Relaxed structures: WMo3S6Se2

In WMo3S6Se2, one Se atom in 4 was replaced by Br or Bi. All runs used one cell of 24 atoms, in which the atoms and the lattice relaxed.

Br substituting for Se in WMo3S6Se2 (Pmm2), 1 in 4, spin-polarized, relaxed in r2SCAN+D3(BJ) (VASP):
24
Lattice="-3.2 0.0005 -5.5483 3.2 0.0005 -5.5483 0 -12.5577 0.0012" pbc="T T T"
S -0.006 -11.01 -10.164
W -0.001 -6.275 -10.177
S 0.014 -1.575 -10.175
Se -1.6 -10.894 -7.404
Br 1.6 -10.755 -7.4
Mo -1.6 -6.275 -7.394
Mo 1.6 -6.277 -7.393
Se -1.6 -1.696 -7.39
Se 1.6 -1.678 -7.407
S -0.001 -7.824 -6.467
S 0.001 -4.728 -6.468
Mo -0.01 -0.013 -6.415
S 0.006 -11.01 -4.616
W 0.001 -6.276 -4.629
S -0.014 -1.576 -4.626
Mo -1.6 -0.013 -3.763
S -1.6 -7.823 -3.706
S 1.6 -7.825 -3.704
S -1.6 -4.729 -3.703
S 1.6 -4.727 -3.704
Mo 1.6 -0.017 -3.739
S 0.001 -7.824 -0.919
S -0.001 -4.729 -0.919
Mo 0.01 -0.013 -0.866

Br substituting for Se in WMo3S6Se2 (Pmm2), 1 in 4, spin-polarized, relaxed in PBE+D3(BJ) (GPAW):
24
Lattice="-3.1764 0.0013 -5.5016 3.1764 0.0013 -5.5016 0 -12.304 0.003" pbc="T T T"
S -0.006 -10.742 -10.075
W -0.001 -6.144 -10.09
S 0.015 -1.588 -10.088
Se -1.588 -10.616 -7.339
Br 1.588 -10.496 -7.335
Mo -1.588 -6.145 -7.334
Mo 1.588 -6.147 -7.333
Se -1.588 -1.717 -7.325
Se 1.588 -1.71 -7.34
S -0.002 -7.708 -6.415
S 0.001 -4.583 -6.416
Mo -0.003 -0.013 -6.372
S 0.006 -10.743 -4.573
W 0.001 -6.146 -4.588
S -0.015 -1.589 -4.586
S -1.588 -7.71 -3.674
S 1.588 -7.713 -3.672
S -1.588 -4.582 -3.671
S 1.588 -4.579 -3.671
Mo -1.588 -0.012 -3.711
Mo 1.588 -0.019 -3.7
S 0.002 -7.71 -0.914
S -0.001 -4.584 -0.914
Mo 0.003 -0.014 -0.871

Bi substituting for Se in WMo3S6Se2 (Pmm2), 1 in 4, spin-polarized, relaxed in r2SCAN+D3(BJ) (VASP):
24
Lattice="-3.1995 0.0063 -5.548 3.1995 0.0063 -5.548 0 -12.8813 0.0142" pbc="T T T"
W -0.002 -6.363 -10.178
S -0.001 -1.643 -10.16
S -0.007 -11.42 -10.142
Se -1.6 -11.291 -7.386
Bi 1.6 -10.81 -7.384
Mo -1.6 -6.366 -7.395
Mo 1.6 -6.373 -7.393
Se -1.6 -1.773 -7.39
Se 1.6 -1.776 -7.393
S -0.008 -7.915 -6.468
S 0.002 -4.822 -6.467
Mo 0.019 -0.108 -6.43
S 0.007 -11.426 -4.594
W 0.002 -6.37 -4.63
S 0.001 -1.65 -4.612
S -1.6 -7.917 -3.714
S 1.6 -7.926 -3.706
S -1.6 -4.826 -3.702
S 1.6 -4.823 -3.704
Mo -1.6 -0.108 -3.712
Mo 1.6 -0.092 -3.727
S 0.008 -7.921 -0.92
S -0.002 -4.828 -0.919
Mo -0.019 -0.114 -0.882

Bi substituting for Se in WMo3S6Se2 (Pmm2), 1 in 4, spin-polarized, relaxed in PBE+D3(BJ) (GPAW):
24
Lattice="-3.1783 0.0037 -5.5048 3.1783 0.0037 -5.5048 0 -12.6022 0.0086" pbc="T T T"
S -0.007 -11.127 -10.07
W -0.003 -6.232 -10.098
S 0 -1.656 -10.084
Se -1.589 -10.981 -7.336
Bi 1.589 -10.522 -7.33
Mo -1.589 -6.234 -7.341
Mo 1.589 -6.242 -7.338
Se -1.589 -1.793 -7.334
Se 1.589 -1.792 -7.335
S -0.01 -7.797 -6.419
S 0.002 -4.676 -6.421
Mo 0.012 -0.107 -6.388
S 0.007 -11.13 -4.565
W 0.003 -6.236 -4.593
S 0 -1.66 -4.579
S -1.589 -7.799 -3.686
S 1.589 -7.811 -3.676
S -1.589 -4.676 -3.673
S 1.589 -4.673 -3.675
Mo -1.589 -0.11 -3.683
Mo 1.589 -0.086 -3.691
S 0.01 -7.8 -0.914
S -0.002 -4.68 -0.917
Mo -0.012 -0.111 -0.883
